Relaxed structures: Li2MgI4

In Li2MgI4, one I atom in 16 (5-fold site) was replaced by Se, Br or Te. All runs used one cell of 28 atoms, in which the atoms and the lattice relaxed.

Se substituting for I (5-fold site) in Li2MgI4 (Cmmm), 1 in 16, spin-polarized, relaxed in HSE06:
{"group": "Imm2", "cell": {"a": 8.49, "b": 16.727, "c": 12.076}, "sites": [["I", "2a", 0, 0, 0.7531], ["I", "2b", 0, 0.5, 0.2586], ["I", "2b", 0, 0.5, 0.74], ["I", "4d", 0, 0.2479, 0.7396], ["I", "4d", 0, 0.2514, 0.2578], ["I", "8e", 0.2362, 0.1216, 0.4941], ["I", "8e", 0.2415, 0.3748, 0.501], ["Li", "8e", 0.2236, 0.111, 0.2468], ["Li", "8e", 0.2476, 0.1289, 0.7538], ["Mg", "2a", 0, 0, 0.5212], ["Mg", "2b", 0, 0.5, 0.4997], ["Mg", "4d", 0, 0.2497, 0.501], ["Se", "2a", 0, 0, 0.2481]]}

Se substituting for I (5-fold site) in Li2MgI4 (Cmmm), 1 in 16, spin-polarized, relaxed in PBEsol:
{"group": "Imm2", "cell": {"a": 8.259, "b": 16.532, "c": 11.794}, "sites": [["I", "2a", 0, 0, 0.7403], ["I", "2b", 0, 0.5, 0.2536], ["I", "2b", 0, 0.5, 0.7466], ["I", "4d", 0, 0.2509, 0.2549], ["I", "4d", 0, 0.2516, 0.7456], ["I", "8e", 0.2484, 0.1261, 0.4987], ["I", "8e", 0.2485, 0.376, 0.5006], ["Li", "8e", 0.2247, 0.1145, 0.2501], ["Li", "8e", 0.2439, 0.1263, 0.7498], ["Mg", "2a", 0, 0, 0.4906], ["Mg", "2b", 0, 0.5, 0.4993], ["Mg", "4d", 0, 0.2507, 0.5025], ["Se", "2a", 0, 0, 0.2671]]}

Se substituting for I (5-fold site) in Li2MgI4 (Cmmm), 1 in 16, spin-polarized, relaxed in r2SCAN:
{"group": "Imm2", "cell": {"a": 8.49, "b": 16.786, "c": 12.071}, "sites": [["I", "2a", 0, 0, 0.7514], ["I", "2b", 0, 0.5, 0.2575], ["I", "2b", 0, 0.5, 0.7412], ["I", "4d", 0, 0.2486, 0.7407], ["I", "4d", 0, 0.2514, 0.257], ["I", "8e", 0.238, 0.1221, 0.4946], ["I", "8e", 0.2431, 0.375, 0.501], ["Li", "8e", 0.2234, 0.1108, 0.2472], ["Li", "8e", 0.2474, 0.1285, 0.753], ["Mg", "2a", 0, 0, 0.5176], ["Mg", "2b", 0, 0.5, 0.4999], ["Mg", "4d", 0, 0.25, 0.5013], ["Se", "2a", 0, 0, 0.2513]]}

Br substituting for I (5-fold site) in Li2MgI4 (Cmmm), 1 in 16, relaxed in HSE06:
{"group": "Imm2", "cell": {"a": 8.482, "b": 16.739, "c": 12.003}, "sites": [["Br", "2a", 0, 0, 0.2697], ["I", "2a", 0, 0, 0.7401], ["I", "2b", 0, 0.5, 0.257], ["I", "2b", 0, 0.5, 0.7428], ["I", "4d", 0, 0.2491, 0.2572], ["I", "4d", 0, 0.25, 0.7422], ["I", "8e", 0.2401, 0.1247, 0.4977], ["I", "8e", 0.2412, 0.3755, 0.5008], ["Li", "8e", 0.2389, 0.12, 0.2506], ["Li", "8e", 0.2462, 0.1255, 0.7499], ["Mg", "2a", 0, 0, 0.4946], ["Mg", "2b", 0, 0.5, 0.4993], ["Mg", "4d", 0, 0.2501, 0.501]]}

Br substituting for I (5-fold site) in Li2MgI4 (Cmmm), 1 in 16, relaxed in PBEsol:
{"group": "Imm2", "cell": {"a": 8.326, "b": 16.524, "c": 11.806}, "sites": [["Br", "2a", 0, 0, 0.2672], ["I", "2a", 0, 0, 0.7434], ["I", "2b", 0, 0.5, 0.2537], ["I", "2b", 0, 0.5, 0.7456], ["I", "4d", 0, 0.2494, 0.2544], ["I", "4d", 0, 0.251, 0.7455], ["I", "8e", 0.2451, 0.1248, 0.4982], ["I", "8e", 0.2465, 0.3756, 0.5006], ["Li", "8e", 0.239, 0.1198, 0.25], ["Li", "8e", 0.2468, 0.1256, 0.7495], ["Mg", "2a", 0, 0, 0.4954], ["Mg", "2b", 0, 0.5, 0.4991], ["Mg", "4d", 0, 0.2504, 0.5012]]}

Br substituting for I (5-fold site) in Li2MgI4 (Cmmm), 1 in 16, relaxed in r2SCAN:
{"group": "Imm2", "cell": {"a": 8.485, "b": 16.794, "c": 12.021}, "sites": [["Br", "2a", 0, 0, 0.2694], ["I", "2a", 0, 0, 0.741], ["I", "2b", 0, 0.5, 0.2562], ["I", "2b", 0, 0.5, 0.7435], ["I", "4d", 0, 0.2491, 0.2566], ["I", "4d", 0, 0.2502, 0.743], ["I", "8e", 0.2413, 0.1246, 0.4978], ["I", "8e", 0.2425, 0.3756, 0.5008], ["Li", "8e", 0.2388, 0.1198, 0.2503], ["Li", "8e", 0.2464, 0.1255, 0.7497], ["Mg", "2a", 0, 0, 0.4948], ["Mg", "2b", 0, 0.5, 0.4993], ["Mg", "4d", 0, 0.2502, 0.5011]]}

Te substituting for I (5-fold site) in Li2MgI4 (Cmmm), 1 in 16, spin-polarized, relaxed in HSE06:
{"group": "Imm2", "cell": {"a": 8.721, "b": 16.601, "c": 12.003}, "sites": [["I", "2a", 0, 0, 0.7434], ["I", "2b", 0, 0.5, 0.2522], ["I", "2b", 0, 0.5, 0.7409], ["I", "4d", 0, 0.2357, 0.2561], ["I", "4d", 0, 0.2512, 0.7438], ["I", "8e", 0.233, 0.3745, 0.4953], ["I", "8e", 0.2389, 0.1257, 0.5052], ["Li", "8e", 0.2379, 0.3785, 0.7532], ["Li", "8e", 0.246, 0.1241, 0.7499], ["Mg", "2a", 0, 0, 0.4968], ["Mg", "2b", 0, 0.5, 0.4941], ["Mg", "4d", 0, 0.2481, 0.4994], ["Te", "2a", 0, 0, 0.2597]]}

Te substituting for I (5-fold site) in Li2MgI4 (Cmmm), 1 in 16, spin-polarized, relaxed in PBEsol:
{"group": "Imm2", "cell": {"a": 8.381, "b": 16.545, "c": 11.794}, "sites": [["I", "2a", 0, 0, 0.7428], ["I", "2b", 0, 0.5, 0.2532], ["I", "2b", 0, 0.5, 0.7474], ["I", "4d", 0, 0.2466, 0.254], ["I", "4d", 0, 0.2501, 0.7466], ["I", "8e", 0.2435, 0.3752, 0.4998], ["I", "8e", 0.2467, 0.1262, 0.5014], ["Li", "8e", 0.2472, 0.3756, 0.7512], ["Li", "8e", 0.2481, 0.1244, 0.7499], ["Mg", "2a", 0, 0, 0.493], ["Mg", "2b", 0, 0.5, 0.4993], ["Mg", "4d", 0, 0.2494, 0.5005], ["Te", "2a", 0, 0, 0.2528]]}

Te substituting for I (5-fold site) in Li2MgI4 (Cmmm), 1 in 16, spin-polarized, relaxed in r2SCAN:
{"group": "Imm2", "cell": {"a": 8.711, "b": 16.666, "c": 12.022}, "sites": [["I", "2a", 0, 0, 0.7436], ["I", "2b", 0, 0.5, 0.2522], ["I", "2b", 0, 0.5, 0.7424], ["I", "4d", 0, 0.2377, 0.2554], ["I", "4d", 0, 0.2511, 0.7446], ["I", "8e", 0.2348, 0.3746, 0.4962], ["I", "8e", 0.2404, 0.1259, 0.5043], ["Li", "8e", 0.2387, 0.3789, 0.7528], ["Li", "8e", 0.2465, 0.1243, 0.7498], ["Mg", "2a", 0, 0, 0.4962], ["Mg", "2b", 0, 0.5, 0.495], ["Mg", "4d", 0, 0.2484, 0.4997], ["Te", "2a", 0, 0, 0.2587]]}
